Crystal record: Hf2VS4Te2 (C2/m)

The starting structure is that of HfS2 (P-3m1), with 1/3 of the Hf replaced by V and 1/3 of the S replaced by Te in one ordered arrangement.

We optimised the atoms and lattice with plane-wave r2SCAN+D3(BJ) in VASP, keeping the symmetry. We then ran MS-PBEl (VASP) on the result. For comparison we relaxed it with rev-vdW-DF2 (VASP).

Computing times, on virtual CPUs of a shared Intel Xeon server
Method | k-points | One run
r2SCAN+D3(BJ) (VASP) | 8×5×8 | not given
r2SCAN+D3(BJ) (GPAW) | 8×5×8 | 27 min on 8 CPUs
rev-vdW-DF2 (VASP) | 8×5×8 | not given
MS-PBEl (VASP) | 8×5×8 | not given
HSE06+D3(BJ) (VASP) | 5×3×5 | not given
PBEsol+DMFT (w2dynamics) | 10×6×10 | not given
One run is the wall time to compute the 9-atom cell from scratch, at fixed geometry with those k-points, plus any analysis of its bands, orbitals and charges, which differs between methods. DMFT's k-points and times are for primitive cells, which can have fewer atoms, and one run covers its bands and all the iterations of its loop.

r2SCAN+D3(BJ) tends to overstate a metal's moments. The formation energy's elemental references include the S8 molecule. MS-PBEl is a meta-GGA “made simple”, meant for molecules on metals. The density of states is a broadened average over interpolated bands, and can be 20% or more from the value at the Fermi level itself. The spins were started parallel, and another order may lie lower. A review of the runs doubts the spin moment per atom, density of states and formation energy from MS-PBEl (VASP), as the run may have ended in a false, metastable or unconverged electronic or spin state.

data_Hf2VS4Te2
_symmetry_space_group_name_H-M 'C2/m'
_symmetry_Int_Tables_number 12
_cell_length_a 19.186
_cell_length_b 3.534
_cell_length_c 6.64
_cell_angle_alpha 90
_cell_angle_beta 95.43
_cell_angle_gamma 90
loop_
_atom_site_label
_atom_site_fract_x
_atom_site_fract_y
_atom_site_fract_z
S1 0.4588 0 0.2119
S2 0.1103 0 0.2219
V1 0 0 0
Te1 0.2139 0 0.7252
Hf1 0.6514 0 0.0066

Property | Method and value
Formation energy (eV/atom) | r2SCAN+D3(BJ) gives −1.285, rev-vdW-DF2 gives −1.137
Spin moment per atom (μB) | r2SCAN+D3(BJ) gives 0.17, rev-vdW-DF2 gives 0.17, MS-PBEl gives 0.00
Volume per atom (Å³) | r2SCAN+D3(BJ) gives 24.90, rev-vdW-DF2 gives 24.34
Density of states within 0.4 eV of E_F (states/eV per atom) | r2SCAN+D3(BJ) gives 0.33, rev-vdW-DF2 gives 0.47, MS-PBEl gives 0.60

It has no band gap in r2SCAN+D3(BJ), and the states at the Fermi level are mainly V d and Te p. Dynamical mean-field theory (PBEsol+DMFT in w2dynamics; U = 4.9 eV and J = 0.64 eV on V d; a static U of 3 eV on S p and 2 eV on Te p) describes the paramagnet at 600 K. Such results depend on U and J, and some true Mott insulators stay metals. The paramagnet is a metal whose quasiparticles are damped, so its mass enhancement is rough. It has a mass enhancement of 3.0 and unscreened d moments of up to 1.7 μB.